Computed properties of YbZnS2 (R-3m)

This crystal was modelled from EuZnTe2 (R-3m; itself made from EuTe by substitution) by replacing Te by S, then replacing Eu by Yb.

How was it computed?
The geometry is from PBE (VASP, 500 eV cutoff) under symmetry constraints. Values from the machine-learned potential MACE-MPA-0 follow a separate relaxation.

Computing times, on virtual CPUs of a shared server
Method | k-points | One run
PBE (VASP) | 10×10×10 | 84 s on 1 CPU
MACE-MPA-0 | n/a | under 1 s on 1 CPU
One run is the wall time to compute the 4-atom cell from scratch, at fixed geometry with those k-points, plus any analysis of its bands, orbitals and charges, which differs between methods.

A machine-learned potential finds that this structure, once disturbed, distorts and gains at least 164 meV per atom. The formation energy's elemental references include the S8 molecule. PBE: The 4f electrons are frozen in the core as in Yb2+, so there are no 4f levels or moments; without U the 4f levels lie too near the Fermi level. PBE (VASP): With the Yb_2 pseudopotential, volumes can be far from those in all-electron runs with the same functional: YbO's is 5% smaller and YbF2's over 10% smaller, while YbS's is 4% larger.

Where are the atoms?
data_YbZnS2
_symmetry_space_group_name_H-M 'R-3m'
_symmetry_Int_Tables_number 166
_cell_length_a 3.832
_cell_length_b 3.832
_cell_length_c 18.339
_cell_angle_alpha 90
_cell_angle_beta 90
_cell_angle_gamma 120
loop_
_atom_site_label
_atom_site_fract_x
_atom_site_fract_y
_atom_site_fract_z
Zn1 0 0 0
S1 0 0 0.2583
Yb1 0 0 0.5

What is known of its stability?
At 0 K, MACE-MPA-0 finds it unstable against strain.

What does the calculation predict?
Band gap (eV): PBE gives 2.17
Formation energy (eV/atom): PBE gives −1.335, MACE-MPA-0 gives −1.297
Volume per atom (Å³): PBE gives 19.44, MACE-MPA-0 gives 19.40
Harmonic-mean electron mass (m_e): PBE gives 0.321
Harmonic-mean hole mass (m_e): PBE gives 0.51

In PBE the gap is indirect; the valence edge is mainly S p; the conduction edge is mainly Zn s and Yb s. All-electron PBE in the program FLEUR disagrees on the band gap, giving 0.00 eV.